Crystal record: Sr3Pb5O8 (Cm)

This crystal was built from PbO (Pca21) by replacing 37.5% of the Pb by Sr in an ordered pattern.

The geometry is from r2SCAN+rVV10 (VASP, 520 eV cutoff) under symmetry constraints. Single-point runs followed with G0W0@PBEsol (VASP).

Computing times, on virtual CPUs of a shared Intel Xeon server
Method | k-points | One run
r2SCAN+rVV10 (VASP) | 4×4×4 | 3.9 min on 8 CPUs
HSE06 (VASP) | 3×3×3 | 17 min on 16 CPUs
G0W0@PBEsol (VASP) | 2×2×2 | 19 min on 16 CPUs
evGW0@PBEsol (VASP) | 2×2×2 | 24 min on 16 CPUs
One run is the wall time to compute the 16-atom cell from scratch, at fixed geometry with those k-points, plus any analysis of its bands, orbitals and charges, which differs between methods.

The G0W0@PBEsol k-mesh misses a band edge, which was reached by a step of 0.61 eV along the r2SCAN+rVV10 bands. Spin-orbit coupling is left out of the properties listed below, though the crystal holds Pb.

The crystal is monoclinic (Cm). Its primitive cell in extended XYZ format, in Å:
16
Lattice="-5.2454 -0.0232 -5.0035 5.2454 0.0232 -5.0035 -0.0252 -5.4199 -5.0035" pbc="T T T"
O 0.311 -4.559 -12.816
O 0.311 -4.559 -7.771
O -0.222 -1.268 -5.29
O -0.357 -1.32 -10.294
O 2.442 -4.34 -10.294
O -2.725 -4.216 -10.294
O -2.258 -0.8 -7.824
O 2.987 -0.777 -7.76
Sr -0.139 -4.167 -5.29
Sr -0.091 -4.078 -10.294
Sr 2.445 -1.371 -5.29
Pb -0.067 -1.343 -7.889
Pb -0.067 -1.343 -2.691
Pb -2.733 -4.045 -7.687
Pb 2.512 -4.022 -7.897
Pb -2.549 -1.153 -5.29

Band gap (eV): r2SCAN+rVV10 gives 1.90, G0W0@PBEsol gives 2.28
Formation energy (eV/atom): r2SCAN+rVV10 gives −1.929
Volume per atom (Å³): r2SCAN+rVV10 gives 17.78
Harmonic-mean electron mass (m_e): r2SCAN+rVV10 gives 0.375

In r2SCAN+rVV10 the valence edge is mainly O p and Pb s. The self-consistent evGW0@PBEsol in the program VASP gives a band gap of 2.37 eV.